Relaxed structures: GaP

In GaP, every P atom was replaced by N, As or Sb. Each began in the structure of GaP, and the atoms and the lattice relaxed within its symmetry.

GaP (R-3m), relaxed in PBEsol (ABINIT):
{"group": "R-3m", "cell": {"a": 3.832, "c": 19.071}, "sites": [["Ga", "6c", 0, 0, 0.4357], ["P", "6c", 0, 0, 0.0578]]}

GaP (R-3m), relaxed in r2SCAN+D4 (VASP):
{"group": "R-3m", "cell": {"a": 3.821, "c": 19.037}, "sites": [["Ga", "6c", 0, 0, 0.4359], ["P", "6c", 0, 0, 0.0576]]}

GaN (R-3m), relaxed in PBEsol (ABINIT):
{"group": "R-3m", "cell": {"a": 3.151, "c": 16.617}, "sites": [["Ga", "6c", 0, 0, 0.4265], ["N", "6c", 0, 0, 0.0454]]}

GaN (R-3m), relaxed in LDA (VASP):
{"group": "R-3m", "cell": {"a": 3.118, "c": 16.448}, "sites": [["Ga", "6c", 0, 0, 0.4267], ["N", "6c", 0, 0, 0.0453]]}

GaN (R-3m), relaxed in PBE (SIESTA):
{"group": "R-3m", "cell": {"a": 3.21, "c": 16.846}, "sites": [["Ga", "6c", 0, 0, 0.4263], ["N", "6c", 0, 0, 0.0454]]}

GaAs (R-3m), relaxed in PBEsol (ABINIT):
{"group": "R-3m", "cell": {"a": 4.004, "c": 19.876}, "sites": [["As", "6c", 0, 0, 0.0616], ["Ga", "6c", 0, 0, 0.4381]]}

GaAs (R-3m), relaxed in LDA (VASP):
{"group": "R-3m", "cell": {"a": 3.967, "c": 19.713}, "sites": [["As", "6c", 0, 0, 0.0619], ["Ga", "6c", 0, 0, 0.4384]]}

GaAs (R-3m), relaxed in PBE (SIESTA):
{"group": "R-3m", "cell": {"a": 4.095, "c": 20.288}, "sites": [["As", "6c", 0, 0, 0.0617], ["Ga", "6c", 0, 0, 0.4382]]}

GaSb (R-3m), relaxed in PBEsol (ABINIT):
{"group": "R-3m", "cell": {"a": 4.33, "c": 21.289}, "sites": [["Ga", "6c", 0, 0, 0.4422], ["Sb", "6c", 0, 0, 0.0664]]}

GaSb (R-3m), relaxed in r2SCAN+D4 (VASP):
{"group": "R-3m", "cell": {"a": 4.323, "c": 21.277}, "sites": [["Ga", "6c", 0, 0, 0.4424], ["Sb", "6c", 0, 0, 0.0664]]}

GaSb (R-3m), relaxed in PBE (SIESTA):
{"group": "R-3m", "cell": {"a": 4.427, "c": 21.733}, "sites": [["Ga", "6c", 0, 0, 0.4422], ["Sb", "6c", 0, 0, 0.0663]]}

GaAs (R-3m), held on the lattice of GaP, relaxed in PBEsol (ABINIT):
{"group": "R-3m", "cell": {"a": 3.832, "c": 19.071}, "sites": [["As", "6c", 0, 0, 0.0619], ["Ga", "6c", 0, 0, 0.4385]]}

GaAs (R-3m), held on the lattice of GaP, relaxed in LDA (VASP):
{"group": "R-3m", "cell": {"a": 3.799, "c": 18.918}, "sites": [["As", "6c", 0, 0, 0.0622], ["Ga", "6c", 0, 0, 0.4387]]}

GaAs (R-3m), held on the lattice of GaP, relaxed in PBE (SIESTA):
{"group": "R-3m", "cell": {"a": 3.906, "c": 19.392}, "sites": [["As", "6c", 0, 0, 0.062], ["Ga", "6c", 0, 0, 0.4385]]}
